Pt5S7Se3 (P3m1)

The starting structure is that of PtS2 (P-3m1), with 3/10 of the S replaced by Se in one ordered arrangement.

Method
VASP relaxed the cell in rev-vdW-DF2, with PBE PAW potentials (S, Se, Pt), a 450 eV cutoff, Gaussian smearing of 0.1 eV. That geometry also served for MS2 (GPAW). A copy was also relaxed with LDA (Quantum ESPRESSO).

Computing times, on virtual CPUs of a shared server
Method | k-points | One run
rev-vdW-DF2 (VASP) | 9×9×1 | not given
LDA (Quantum ESPRESSO) | 9×9×1 | 80 s on 8 CPUs
MS2 (GPAW) | 9×9×1 | not given
HSEsol (VASP) | 5×5×1 | not given
One run is the wall time to compute the 15-atom cell from scratch, at fixed geometry with those k-points, plus any analysis of its bands, orbitals and charges, which differs between methods.

The density of states is a broadened average over interpolated bands, and can be 20% or more from the value at the Fermi level itself. The formation energy's elemental references include the S8 molecule.

Properties
Method | Formation energy (eV/atom) | Density of states within 0.4 eV of E_F (states/eV per atom)
rev-vdW-DF2 | −0.439 | 0.17
MS2 | n/a | 0.11
LDA | −0.502 | 0.19

Structure
Trigonal, P3m1 (No. 156), with a = 3.641 Å, c = 24.648 Å
S 1a (0, 0, 0.1518), 1c (2/3, 1/3, 0.0573), 1a (0, 0, 0.3441), 1c (2/3, 1/3, 0.2487), 1c (2/3, 1/3, 0.4411), 1a (0, 0, 0.7545), 1c (2/3, 1/3, 0.8517)
Se 1a (0, 0, 0.5423), 1c (2/3, 1/3, 0.6534), 1a (0, 0, 0.9533)
Pt 1b (1/3, 2/3, 0.0081), 1b (1/3, 2/3, 0.2003), 1b (1/3, 2/3, 0.3926), 1b (1/3, 2/3, 0.5978), 1b (1/3, 2/3, 0.8031)